Relaxed structures: MgZnO2

In MgZnO2, one Mg atom in 8 (site 1 of 2) was replaced by Cd, In or Sb. All runs used one cell of 32 atoms, in which the atoms and the lattice relaxed.

Cd substituting for Mg (site 1 of 2) in MgZnO2 (P3m1), 1 in 8, relaxed in PBE (VASP):
{"group": "P3m1", "cell": {"a": 6.636, "c": 10.531}, "sites": [["Cd", "1a", 0, 0, 0.7497], ["Mg", "1b", "1/3", "2/3", 0.4987], ["Mg", "3d", 0.3354, 0.1677, 0.4937], ["Mg", "3d", 0.5001, 0.0003, 0.7463], ["O", "1a", 0, 0, 0.4432], ["O", "1a", 0, 0, 0.9608], ["O", "1b", "1/3", "2/3", 0.1895], ["O", "1b", "1/3", "2/3", 0.6901], ["O", "3d", 0.0029, 0.5014, 0.4424], ["O", "3d", 0.3356, 0.1678, 0.1955], ["O", "3d", 0.3578, 0.1789, 0.6821], ["O", "3d", 0.5005, 0.001, 0.9379], ["Zn", "1a", 0, 0, 0.2504], ["Zn", "1b", "1/3", "2/3", 0.9977], ["Zn", "3d", 0.0028, 0.5014, 0.2523], ["Zn", "3d", 0.3395, 0.1698, 0.004]]}

In substituting for Mg (site 1 of 2) in MgZnO2 (P3m1), 1 in 8, relaxed in PBE (VASP):
{"group": "P3m1", "cell": {"a": 6.658, "c": 10.523}, "sites": [["In", "1a", 0, 0, 0.7506], ["Mg", "1b", "1/3", "2/3", 0.4971], ["Mg", "3d", 0.0026, 0.5013, 0.7472], ["Mg", "3d", 0.3355, 0.1677, 0.4901], ["O", "1a", 0, 0, 0.4457], ["O", "1a", 0, 0, 0.9531], ["O", "1b", "1/3", "2/3", 0.1912], ["O", "1b", "1/3", "2/3", 0.689], ["O", "3d", 0.0022, 0.5011, 0.4441], ["O", "3d", 0.3348, 0.1674, 0.197], ["O", "3d", 0.3475, 0.1737, 0.6831], ["O", "3d", 0.5005, 0.0009, 0.9373], ["Zn", "1a", 0, 0, 0.2501], ["Zn", "1b", "1/3", "2/3", 0.9987], ["Zn", "3d", 0.0032, 0.5016, 0.2515], ["Zn", "3d", 0.3422, 0.1711, 0.0053]]}

Sb substituting for Mg (site 1 of 2) in MgZnO2 (P3m1), 1 in 8, relaxed in PBE (VASP):
{"group": "P3m1", "cell": {"a": 6.694, "c": 10.529}, "sites": [["Mg", "1b", "1/3", "2/3", 0.4958], ["Mg", "3d", 0.0032, 0.5016, 0.7461], ["Mg", "3d", 0.3366, 0.1683, 0.4859], ["O", "1a", 0, 0, 0.4487], ["O", "1a", 0, 0, 0.9605], ["O", "1b", "1/3", "2/3", 0.1906], ["O", "1b", "1/3", "2/3", 0.6887], ["O", "3d", 0.0033, 0.5016, 0.4449], ["O", "3d", 0.335, 0.1675, 0.1998], ["O", "3d", 0.353, 0.1765, 0.6806], ["O", "3d", 0.5008, 0.0016, 0.9358], ["Sb", "1a", 0, 0, 0.7518], ["Zn", "1a", 0, 0, 0.2496], ["Zn", "1b", "1/3", "2/3", 0.9984], ["Zn", "3d", 0.0049, 0.5024, 0.2511], ["Zn", "3d", 0.3463, 0.1732, 0.0086]]}
